K2FeNb5O15 (Cmmm)

The starting structure is that of K2YNb5O15 (Cmmm), with Y replaced by Fe.

Method
VASP relaxed the atoms and the lattice in PBE+U, with PBE PAW potentials (O, K_sv, Fe_pv, Nb_pv), a 520 eV cutoff, Gaussian smearing of 0.05 eV, U = 5.3 eV on Fe d and 3×3×6 k-points along the computed cell's own vectors. r2SCAN was run once at that geometry, with no U, from the same starting spins. The spins are collinear and spin–orbit coupling is left out, so no moment has an orbital part. An atom's moment is the part within a sphere round it, so the atoms' moments needn't add up to the cell's. In a test, such moments on V to Ni lay typically 0.2 to 0.4 μB from measured ordered moments.

Computing times, on virtual CPUs of a shared Intel Xeon server
Method | k-points | Work | Runs | Total CPU time
PBE+U (VASP) | 3×3×6 | 1 cell of 23 atoms, relaxed | 3 | 64 min
r2SCAN (VASP) | 3×3×6 | 1 cell of 23 atoms, fixed geometry | 1 | 76 min
A total includes any relaxation, mostly from another method's geometry, and further runs for band edges, spin states, other properties or references, whose cells and meshes can differ.

A machine-learned potential finds that the relaxed structure, once disturbed, distorts and gains about 30 meV per atom or more. The PBE+U formation energy is against the pure elements, each relaxed by the same method but with no U on Fe. It includes the fitted corrections of Wang et al. (2021) that the Materials Project uses: −0.687 eV for each O and −2.256 eV for each Fe. In a test on known compounds, such values lay typically 0.05 eV per atom from measured enthalpies, and over 0.18 in one case of ten. It doesn't show whether the crystal is stable against other compounds.

Results
Net spin moment of the 23-atom cell: PBE+U gives 5.00 μB, r2SCAN gives 5.01 μB
Formation energy: PBE+U gives −2.758 eV/atom
Volume: PBE+U gives 13.53 Å³ per atom

In PBE+U the state given has parallel spins, and a gap at the computed k-points. Its spins started with sizes of 5 μB on Fe and 0.6 μB on Nb. The crystal was relaxed from a start with parallel spins. No other order was tried, so the true one is left open. The relaxation kept the symmetry of the atoms and their starting spins. Any distortions of under 0.02 Å were then averaged out.

Structure
The crystal is orthorhombic (Cmmm). Its 23-atom cell in fractional coordinates:
a, b, c = 9.255, 9.255, 3.926 Å; α, β, γ = 90°, 90°, 112.29°
O 0.1159 0.1159 0.5
O 0.1771 0.8229 0.5
O 0.269 0.4538 0.5
O 0.8229 0.1771 0.5
O 0.8841 0.8841 0.5
O 0.2537 0.0399 0
O 0.7463 0.9601 0
O 0.5462 0.731 0.5
O 0.0399 0.2537 0
O 0.5 0 0.5
O 0.4538 0.269 0.5
O 0.9601 0.7463 0
O 0.5 0.5 0
O 0.731 0.5462 0.5
O 0 0.5 0.5
K 0.304 0.696 0
K 0.696 0.304 0
Fe 0 0 0
Nb 0.3104 0.0517 0.5
Nb 0.0517 0.3104 0.5
Nb 0.6896 0.9483 0.5
Nb 0.9483 0.6896 0.5
Nb 0.5 0.5 0.5

Spin moments in μB, in the same order of atoms:
PBE+U: 0.14 0.00 0.00 0.00 0.14 0.06 0.06 0.00 0.06 0.00 0.00 0.06 0.00 0.00 0.00 0.00 0.00 4.27 0.00 0.00 0.00 0.00 0.00
r2SCAN: 0.18 0.00 0.00 0.00 0.18 0.09 0.09 0.00 0.09 0.00 0.00 0.09 0.00 0.00 0.00 0.00 0.00 4.11 0.00 0.00 0.00 0.00 0.00